Relaxed structures: AsMn2SbO6

Biaxial strain was applied to AsMn2SbO6 in the (0001) plane. Positive strain is tensile. The atoms and the rest of the lattice relaxed, so that the only stress is the imposed one.

AsMn2SbO6 (R3m), -3% biaxial strain in the (0001) plane, spin-polarized, relaxed in PBE (VASP):
{"group": "R3m", "cell": {"a": 5.424, "c": 14.967}, "sites": [["As", "3a", 0, 0, 0.0361], ["Mn", "3a", 0, 0, 0.2176], ["Mn", "3a", 0, 0, 0.7067], ["O", "9b", 0.1757, 0.3515, 0.2798], ["O", "9b", 0.177, 0.3539, 0.7793], ["Sb", "3a", 0, 0, 0.5162]]}

AsMn2SbO6 (R3m), -1.5% biaxial strain in the (0001) plane, spin-polarized, relaxed in PBE (VASP):
{"group": "R3m", "cell": {"a": 5.508, "c": 14.787}, "sites": [["As", "3a", 0, 0, 0.9645], ["Mn", "3a", 0, 0, 0.2921], ["Mn", "3a", 0, 0, 0.7811], ["O", "9b", 0.0202, 0.5101, 0.0537], ["O", "9b", 0.0231, 0.5115, 0.5544], ["Sb", "3a", 0, 0, 0.4842]]}

AsMn2SbO6 (R3m), +1.5% biaxial strain in the (0001) plane, spin-polarized, relaxed in PBE (VASP):
{"group": "R3m", "cell": {"a": 5.675, "c": 14.461}, "sites": [["As", "3a", 0, 0, 0.0345], ["Mn", "3a", 0, 0, 0.2215], ["Mn", "3a", 0, 0, 0.7101], ["O", "9b", 0.1787, 0.3573, 0.2792], ["O", "9b", 0.1807, 0.3613, 0.7783], ["Sb", "3a", 0, 0, 0.5153]]}

AsMn2SbO6 (R3m), +3% biaxial strain in the (0001) plane, spin-polarized, relaxed in PBE (VASP):
{"group": "R3m", "cell": {"a": 5.759, "c": 14.313}, "sites": [["As", "3a", 0, 0, 0.966], ["Mn", "3a", 0, 0, 0.2888], ["Mn", "3a", 0, 0, 0.7777], ["O", "9b", 0.0257, 0.5128, 0.0543], ["O", "9b", 0.0307, 0.5153, 0.5553], ["Sb", "3a", 0, 0, 0.4848]]}

AsMn2SbO6 (R3m), +3% biaxial strain in the (0001) plane, other dimensions held, spin-polarized, relaxed in PBE (VASP):
{"group": "R3m", "cell": {"a": 5.759, "c": 14.62}, "sites": [["As", "3a", 0, 0, 0.964], ["Mn", "3a", 0, 0, 0.2896], ["Mn", "3a", 0, 0, 0.7782], ["O", "9b", 0.0244, 0.5122, 0.0549], ["O", "9b", 0.0296, 0.5148, 0.5556], ["Sb", "3a", 0, 0, 0.4827]]}
